Relaxed structures: Cd2HgS3

In Cd2HgS3, a fraction x of the Cd atoms was replaced by Zn. Every composition used one cell of 12 atoms with 4 of these sites, and the atoms and the lattice relaxed.

Cd2HgS3 (Cmc21), relaxed in HSE06:
{"group": "Cmc2_1", "cell": {"a": 12.523, "b": 7.231, "c": 6.8}, "sites": [["Cd", "8b", 0.1668, 0.3332, 0.499], ["Hg", "4a", 0, 0.1674, 0.9996], ["S", "4a", 0, 0.1678, 0.6214], ["S", "8b", 0.1675, 0.3345, 0.1236]]}

Cd2HgS3 (Cmc21), relaxed in r2SCAN+D3(BJ)-ATM+SOC:
{"group": "Cmc2_1", "cell": {"a": 12.441, "b": 7.185, "c": 6.766}, "sites": [["Cd", "8b", 0.1669, 0.333, 0.499], ["Hg", "4a", 0, 0.1675, 0.9988], ["S", "4a", 0, 0.1675, 0.6216], ["S", "8b", 0.1674, 0.3346, 0.1239]]}

ZnCd3Hg2S6 (P1), relaxed in PBEsol:
12
Lattice="6.105 -3.5253 -0.0028 6.1064 3.5277 -0.0009 -0.002 0.0018 6.6554" pbc="T T T"
Cd 4.024 -1.201 0.015
Cd 8.144 -1.126 0.013
Hg 6.158 2.314 0.029
S 3.932 -1.232 2.538
S 8.153 -1.021 2.536
S 6.222 2.274 2.566
Hg 6.104 -2.336 3.322
Cd 4.063 1.177 3.329
Zn 8.142 1.18 3.32
S 8.155 1.166 5.648
S 6.104 -2.34 5.87
S 4.058 1.168 5.851

ZnCd3Hg2S6 (P1), relaxed in r2SCAN:
12
Lattice="6.1589 -3.5563 -0.0033 6.1602 3.5585 -0.0012 -0.0025 0.0019 6.7115" pbc="T T T"
Cd 4.058 -1.213 0.014
Cd 8.215 -1.134 0.012
Hg 6.216 2.334 0.029
S 3.961 -1.244 2.56
S 8.226 -1.025 2.557
S 6.28 2.29 2.59
Hg 6.157 -2.356 3.348
Zn 8.214 1.19 3.348
Cd 4.098 1.188 3.358
S 8.227 1.176 5.689
S 6.157 -2.36 5.921
S 4.092 1.178 5.901

ZnCdHgS3 (Cc), relaxed in PBEsol:
{"group": "Cc", "cell": {"a": 12.04, "b": 6.96, "c": 6.551, "beta": 90.07}, "sites": [["Cd", "4a", 0.3294, 0.1702, 0.5013], ["Hg", "4a", 0.0041, 0.1718, 0.5012], ["S", "4a", 0.0094, 0.1779, 0.8896], ["S", "4a", 0.1679, 0.3557, 0.3557], ["S", "4a", 0.3225, 0.175, 0.8861], ["Zn", "4a", 0.1668, 0.3393, 0.9999]]}

ZnCdHgS3 (Cc), relaxed in r2SCAN:
{"group": "Cc", "cell": {"a": 12.143, "b": 7.019, "c": 6.601, "beta": 90.09}, "sites": [["Cd", "4a", 0.3293, 0.1705, 0.5013], ["Hg", "4a", 0.0043, 0.1721, 0.5009], ["S", "4a", 0.0096, 0.1784, 0.8903], ["S", "4a", 0.1679, 0.3566, 0.355], ["S", "4a", 0.322, 0.1751, 0.8866], ["Zn", "4a", 0.1668, 0.3394, 0.9997]]}

ZnCdHgS3 (Cc), relaxed in r2SCAN+D3(BJ)-ATM+SOC:
{"group": "Cc", "cell": {"a": 12.073, "b": 6.98, "c": 6.571, "beta": 90.1}, "sites": [["Cd", "4a", 0.3293, 0.1708, 0.5013], ["Hg", "4a", 0.0044, 0.1722, 0.5016], ["S", "4a", 0.0096, 0.1772, 0.8894], ["S", "4a", 0.1674, 0.3564, 0.355], ["S", "4a", 0.3225, 0.1754, 0.8867], ["Zn", "4a", 0.1667, 0.3391, 0.9997]]}

Zn3CdHg2S6 (P1), relaxed in HSE06:
12
Lattice="6.0012 -3.4678 0.0025 5.999 3.4641 0.0014 0.0021 -0.001 6.5416" pbc="T T T"
Zn 8.039 -1.18 0.006
Zn 3.999 -1.117 0.004
S 8.126 -1.218 2.361
S 3.99 -1.015 2.359
S 5.892 2.24 2.562
Hg 6.001 -2.254 3.298
Zn 3.964 1.136 3.275
Cd 8.043 1.131 3.29
S 3.868 1.073 5.644
S 8.131 1.076 5.832
S 6.005 -2.173 5.852
Hg 5.957 2.272 6.54

Zn3CdHg2S6 (P1), relaxed in PBEsol:
12
Lattice="5.9322 -3.4297 0.0032 5.9287 3.4237 0.0021 0.0029 -0.0011 6.476" pbc="T T T"
Zn 7.95 -1.169 0.005
Zn 3.952 -1.102 0.003
S 8.041 -1.206 2.328
S 3.939 -0.995 2.325
S 5.819 2.209 2.545
Zn 3.914 1.121 3.245
Hg 5.93 -2.223 3.273
Cd 7.953 1.114 3.261
S 3.813 1.053 5.578
S 5.937 -2.14 5.804
S 8.048 1.056 5.776
Hg 5.887 2.241 6.475

Zn2HgS3 (Cmc21), relaxed in PBEsol:
{"group": "Cmc2_1", "cell": {"a": 11.69, "b": 6.756, "c": 6.384}, "sites": [["Hg", "4a", 0, 0.1756, 0.9987], ["S", "4a", 0, 0.1883, 0.6008], ["S", "8b", 0.1787, 0.3454, 0.1346], ["Zn", "8b", 0.17, 0.3364, 0.4987]]}

Zn2HgS3 (Cmc21), relaxed in r2SCAN:
{"group": "Cmc2_1", "cell": {"a": 11.777, "b": 6.806, "c": 6.428}, "sites": [["Hg", "4a", 0, 0.1756, 0.999], ["S", "4a", 0, 0.1896, 0.5999], ["S", "8b", 0.1792, 0.3458, 0.1349], ["Zn", "8b", 0.1701, 0.3365, 0.4987]]}

Zn2HgS3 (Cmc21), relaxed in r2SCAN+D3(BJ)-ATM+SOC:
{"group": "Cmc2_1", "cell": {"a": 11.713, "b": 6.769, "c": 6.401}, "sites": [["Hg", "4a", 0, 0.1759, 0.9983], ["S", "4a", 0, 0.1883, 0.6007], ["S", "8b", 0.1787, 0.3456, 0.1348], ["Zn", "8b", 0.17, 0.3363, 0.4987]]}
